Relaxed structures: MnPtCu2

One point defect at a time was put into MnPtCu2: Pt vacancy; Mn-on-Pt antisite. The perfect cell has 32 atoms. Its lattice was held, and the atoms relaxed.

A neutral Pt vacancy in MnPtCu2 (P4/mmm), 32-atom cell, spin-polarized, relaxed in PBEsol (Quantum ESPRESSO):
{"group": "I4/mmm", "cell": {"a": 7.464, "c": 14.777}, "sites": [["Cu", "16n", 0, 0.2476, 0.3762], ["Cu", "16n", 0, 0.2501, 0.1247], ["Mn", "8f", 0.25, 0.25, 0.25], ["Mn", "8h", 0.2442, 0.2442, 0.5], ["Pt", "2a", 0, 0, 0], ["Pt", "4c", 0, 0.5, 0], ["Pt", "4d", 0, 0.5, 0.25], ["Pt", "4e", 0, 0, 0.2515]]}

A neutral Pt vacancy in MnPtCu2 (P4/mmm), 32-atom cell, spin-polarized, relaxed in LDA (our DFT code):
{"group": "I4/mmm", "cell": {"a": 7.389, "c": 14.591}, "sites": [["Cu", "16n", 0, 0.247, 0.1235], ["Cu", "16n", 0, 0.2505, 0.3753], ["Mn", "8f", 0.25, 0.25, 0.25], ["Mn", "8h", 0.2441, 0.2441, 0], ["Pt", "2b", 0, 0, 0.5], ["Pt", "4c", 0, 0.5, 0], ["Pt", "4d", 0, 0.5, 0.25], ["Pt", "4e", 0, 0, 0.2486]]}

A neutral Pt vacancy in MnPtCu2 (P4/mmm), 32-atom cell, spin-polarized, relaxed in r2SCAN (our DFT code):
{"group": "I4/mmm", "cell": {"a": 7.513, "c": 15.044}, "sites": [["Cu", "16n", 0, 0.2492, 0.1247], ["Cu", "16n", 0, 0.2496, 0.3755], ["Mn", "8f", 0.25, 0.25, 0.25], ["Mn", "8h", 0.2432, 0.2432, 0], ["Pt", "2b", 0, 0, 0.5], ["Pt", "4c", 0, 0.5, 0], ["Pt", "4d", 0, 0.5, 0.25], ["Pt", "4e", 0, 0, 0.248]]}

A neutral Mn-on-Pt antisite in MnPtCu2 (P4/mmm), 32-atom cell, spin-polarized, relaxed in PBEsol (Quantum ESPRESSO):
{"group": "I4/mmm", "cell": {"a": 7.464, "c": 14.777}, "sites": [["Cu", "16n", 0, 0.2486, 0.3771], ["Cu", "16n", 0, 0.2502, 0.1256], ["Mn", "2b", 0, 0, 0.5], ["Mn", "8f", 0.25, 0.25, 0.25], ["Mn", "8h", 0.2481, 0.2481, 0], ["Pt", "2a", 0, 0, 0], ["Pt", "4c", 0, 0.5, 0], ["Pt", "4d", 0, 0.5, 0.25], ["Pt", "4e", 0, 0, 0.2509]]}

A neutral Mn-on-Pt antisite in MnPtCu2 (P4/mmm), 32-atom cell, spin-polarized, relaxed in LDA (our DFT code):
{"group": "I4/mmm", "cell": {"a": 7.389, "c": 14.591}, "sites": [["Cu", "16n", 0, 0.2474, 0.1232], ["Cu", "16n", 0, 0.2503, 0.3751], ["Mn", "2a", 0, 0, 0], ["Mn", "8f", 0.25, 0.25, 0.25], ["Mn", "8h", 0.2472, 0.2472, 0], ["Pt", "2b", 0, 0, 0.5], ["Pt", "4c", 0, 0.5, 0], ["Pt", "4d", 0, 0.5, 0.25], ["Pt", "4e", 0, 0, 0.2499]]}

A neutral Mn-on-Pt antisite in MnPtCu2 (P4/mmm), 32-atom cell, spin-polarized, relaxed in r2SCAN (our DFT code):
{"group": "I4/mmm", "cell": {"a": 7.513, "c": 15.044}, "sites": [["Cu", "16n", 0, 0.2498, 0.3741], ["Cu", "16n", 0, 0.2503, 0.1232], ["Mn", "2a", 0, 0, 0], ["Mn", "8f", 0.25, 0.25, 0.25], ["Mn", "8h", 0.2466, 0.2466, 0.5], ["Pt", "2b", 0, 0, 0.5], ["Pt", "4c", 0, 0.5, 0], ["Pt", "4d", 0, 0.5, 0.25], ["Pt", "4e", 0, 0, 0.2483]]}
